Relaxed structures: CsFe2Se3

Films of CsFe2Se3 with (110) faces were cut to different thicknesses. Each has the bulk's composition, and bare surfaces. The in-plane lattice was held at the bulk's, and all atoms relaxed.

CsFe2Se3 (Cmcm), spin-polarized, relaxed in PBEsol:
{"group": "Cmcm", "cell": {"a": 9.637, "b": 11.494, "c": 5.289}, "sites": [["Cs", "4c", 0, 0.1666, 0.75], ["Fe", "8e", 0.1339, 0.5, 0], ["Se", "4c", 0, 0.3836, 0.25], ["Se", "8g", 0.2322, 0.1082, 0.25]]}

The (110) surface of CsFe2Se3 (Cmcm), 7.4 Å film, spin-polarized, relaxed in PBEsol:
12
Lattice="5.2891 0 0 0 7.5005 0 0 0 18.5494" pbc="T T F"
Se 1.322 5.273 6.509
Cs 1.322 1.497 6.864
Se 3.967 7.081 8.161
Fe 0.001 5.287 8.304
Fe 2.643 5.287 8.304
Se 3.967 3.429 8.384
Fe 2.646 3.529 10.246
Fe 5.288 3.529 10.246
Se 1.322 5.387 10.165
Se 1.322 1.735 10.388
Cs 3.967 7.319 11.685
Se 3.967 3.543 12.04

The (110) surface of CsFe2Se3 (Cmcm), 14.8 Å film, spin-polarized, relaxed in PBEsol:
24
Lattice="5.2891 0 0 0 7.5005 0 0 0 25.9275" pbc="T T F"
Se 1.322 5.333 6.47
Cs 1.322 1.553 6.874
Se 3.967 7.091 8.046
Fe 0.005 5.298 8.284
Fe 2.64 5.298 8.284
Se 3.967 3.424 8.408
Fe 0.004 3.592 10.249
Fe 2.64 3.592 10.249
Se 1.322 5.442 10.166
Se 1.322 1.797 10.426
Cs 3.967 7.36 11.745
Se 3.967 3.686 12.038
Se 1.322 6.446 13.889
Cs 1.322 2.771 14.182
Se 3.967 0.834 15.501
Fe 2.649 6.54 15.678
Fe 5.285 6.54 15.678
Se 3.967 4.69 15.762
Se 1.322 6.707 17.52
Fe 2.649 4.834 17.644
Fe 5.284 4.834 17.644
Se 1.322 3.041 17.881
Cs 3.967 1.078 19.053
Se 3.967 4.798 19.458

The (110) surface of CsFe2Se3 (Cmcm), 22.1 Å film, spin-polarized, relaxed in PBEsol:
36
Lattice="5.2891 0 0 0 7.5005 0 0 0 33.3056" pbc="T T F"
Se 1.322 5.3 6.454
Cs 1.322 1.532 6.855
Se 3.967 7.073 8.031
Fe 0.004 5.281 8.267
Fe 2.641 5.281 8.267
Se 3.967 3.411 8.391
Se 1.322 5.433 10.143
Fe 0.003 3.584 10.231
Fe 2.641 3.584 10.231
Se 1.322 1.791 10.394
Cs 3.967 7.36 11.715
Se 3.967 3.702 12.018
Se 1.322 6.471 13.872
Cs 1.322 2.802 14.173
Se 3.967 0.845 15.464
Fe 0 6.563 15.664
Fe 2.644 6.563 15.664
Se 3.967 4.708 15.791
Se 1.322 6.739 17.515
Fe 0 4.884 17.642
Fe 2.645 4.884 17.642
Se 1.322 3.101 17.842
Cs 3.967 1.144 19.133
Se 3.967 4.976 19.434
Se 1.322 0.244 21.288
Cs 1.322 4.086 21.591
Se 3.967 2.155 22.912
Fe 2.648 0.362 23.075
Fe 5.286 0.362 23.075
Se 3.967 6.014 23.162
Se 1.322 0.535 24.914
Fe 2.648 6.166 25.039
Fe 5.285 6.166 25.039
Se 1.322 4.374 25.275
Cs 3.967 2.414 26.451
Se 3.967 6.147 26.851
